Hexagonal La2PtZnGe2 from first principles

This crystal was built from La2PtCdGe2 (P-6m2; itself made from LaAgSi by substitution) by replacing Cd by Zn.

PBEsol: plane-wave DFT (VASP), gave the structure
PET-OMAD-S: machine-learned potential, relaxed for itself

Computing times, on virtual CPUs of a shared server
Method | k-points | One run
PBEsol (VASP) | 10×10×5 | 3.4 min on 1 CPU
PET-OMAD-S | n/a | under 1 s on 1 CPU
One run is the wall time to compute the 6-atom cell from scratch, at fixed geometry with those k-points, plus any analysis of its bands, orbitals and charges, which differs between methods.

The density of states is a broadened average over interpolated bands, and can be 20% or more from the value at the Fermi level itself.

Method | Formation energy (eV/atom) | Volume per atom (Å³) | Bulk modulus (GPa) | Density of states at E_F (states/eV per atom)
PBEsol | −0.887 | 22.56 | n/a | 0.62
PET-OMAD-S | −0.935 | 22.49 | 81 | n/a

It has no band gap in PBEsol. PBE in the program GPAW has no result, as it didn't converge within the allowed steps.

At 0 K, PET-OMAD-S finds no imaginary vibration in a supercell of 24 atoms.

The crystal is hexagonal (P-6m2). Its primitive cell in POSCAR format:
La2PtZnGe2
1.0
4.3072 0 0
-2.1536 3.7302 0
0 0 8.4261
Ge Zn La Pt
2 1 2 1
Direct
0.3333 0.6667 0
0.3333 0.6667 0.5
0 0 0
0.6667 0.3333 0.7332
0.6667 0.3333 0.2668
0 0 0.5